Crystal record: Ba4Mg3ZnAl2 (Cm)

This crystal was derived from Sr2Zn2Al (Immm) by replacing Sr by Ba, then replacing 75% of the Zn by Mg in an ordered pattern.

r2SCAN: meta-GGA DFT (our DFT code), gave the structure
HSE06: hybrid DFT (our DFT code), relaxed for itself
PBEsol: plane-wave DFT (our DFT code), relaxed for itself

Computing times, on virtual CPUs of a shared AMD EPYC server
Method | k-points | One run
r2SCAN (our DFT code) | 5×5×4 | 1.9 min on 1 CPU
r2SCAN (VASP) | 5×5×4 | not given
PBEsol (our DFT code) | 5×5×4 | 62 s on 1 CPU
r2SCAN+SOC (our DFT code) | 5×5×4 | 2.5 min on 2 CPUs
HSE06 (our DFT code) | 5×5×4 | 85 s on 6 CPUs
One run is the wall time to compute the 10-atom cell from scratch, at fixed geometry with those k-points, plus any analysis of its bands, orbitals and charges, which differs between methods.

HSE06 tends to make a metal's bands too wide and its moments too large, so a GGA is often nearer to measurement. The density of states is a broadened average over interpolated bands, and can be 20% or more from the value at the Fermi level itself.

The crystal is monoclinic (Cm). Its primitive cell in POSCAR format:
Ba4Mg3ZnAl2
1.0
-2.4641 3.062 -5.6236
2.4641 -3.062 -5.6236
-4.9229 -6.1202 0
Al Mg Zn Ba
2 3 1 4
Direct
0.7527 0.2473 0.7607
0.2385 0.7615 0.2492
0.1204 0.8796 0.8835
0.6153 0.3847 0.3787
0.3763 0.6237 0.624
0.8848 0.1152 0.1146
0.7107 0.6746 0.0041
0.1759 0.2 0.4906
0.3254 0.2893 0.0041
0.8 0.8241 0.4906

At 0 K, r2SCAN finds no imaginary vibration at the zone centre. Its r2SCAN energy of mixing from Ba2Zn2Al and Ba2Mg2Al in the Immm structure is +13 meV/atom.

Property | Method and value
Formation energy (eV/atom) | r2SCAN gives −0.124, HSE06 gives −0.118, PBEsol gives −0.102
Volume per atom (Å³) | r2SCAN gives 33.92, HSE06 gives 34.34, PBEsol gives 32.18
Bulk modulus (GPa) | PBEsol gives 23
Density of states within 0.4 eV of E_F (states/eV per atom) | r2SCAN gives 0.70, HSE06 gives 0.61, PBEsol gives 0.78
Shear modulus (GPa) | PBEsol gives 12
Debye temperature from elasticity (K) | PBEsol gives 184

It has no band gap in r2SCAN. It has none in HSE06 either.